Relaxed structures: CaCdS2O8

A uniaxial stress strained CaCdS2O8 along [100]. Positive strain is tensile. Indices refer to the conventional cell of the ordered crystal (Amm2). The atoms and the rest of the lattice relaxed, so that the only stress is the imposed one.

CaCdS2O8 (Amm2), -1.2% uniaxial strain along [100], relaxed in PBEsol (VASP):
{"group": "Amm2", "cell": {"a": 6.846, "b": 6.905, "c": 6.245}, "sites": [["Ca", "2b", 0.5, 0, 0.3511], ["Cd", "2a", 0, 0, 0.6537], ["O", "4c", 0.1725, 0, 0.2983], ["O", "4c", 0.3284, 0, 0.699], ["O", "4d", 0, 0.1735, 0.0134], ["O", "4e", 0.5, 0.1725, 0.9862], ["S", "2a", 0, 0, 0.1555], ["S", "2b", 0.5, 0, 0.8458]]}

CaCdS2O8 (Amm2), +1.2% uniaxial strain along [100], relaxed in PBEsol (VASP):
{"group": "Amm2", "cell": {"a": 7.012, "b": 6.9, "c": 6.186}, "sites": [["Ca", "2b", 0.5, 0, 0.348], ["Cd", "2a", 0, 0, 0.6553], ["O", "4c", 0.1696, 0, 0.3004], ["O", "4c", 0.3312, 0, 0.6977], ["O", "4d", 0, 0.1734, 0.0129], ["O", "4e", 0.5, 0.1726, 0.9866], ["S", "2a", 0, 0, 0.1576], ["S", "2b", 0.5, 0, 0.8439]]}

CaCdS2O8 (Amm2), +2.4% uniaxial strain along [100], relaxed in PBEsol (VASP):
{"group": "Amm2", "cell": {"a": 7.095, "b": 6.899, "c": 6.159}, "sites": [["Ca", "2b", 0.5, 0, 0.3472], ["Cd", "2a", 0, 0, 0.6556], ["O", "4c", 0.1681, 0, 0.3012], ["O", "4c", 0.3326, 0, 0.6973], ["O", "4d", 0, 0.1733, 0.0124], ["O", "4e", 0.5, 0.1726, 0.9869], ["S", "2a", 0, 0, 0.1582], ["S", "2b", 0.5, 0, 0.8432]]}

CaCdS2O8 (Amm2), +2.4% uniaxial strain along [100], other dimensions held, relaxed in PBEsol (VASP):
{"group": "Amm2", "cell": {"a": 7.095, "b": 6.902, "c": 6.214}, "sites": [["Ca", "2b", 0.5, 0, 0.3463], ["Cd", "2a", 0, 0, 0.6566], ["O", "4c", 0.1681, 0, 0.302], ["O", "4c", 0.3327, 0, 0.6963], ["O", "4d", 0, 0.1733, 0.0155], ["O", "4e", 0.5, 0.1725, 0.984], ["S", "2a", 0, 0, 0.1601], ["S", "2b", 0.5, 0, 0.8414]]}
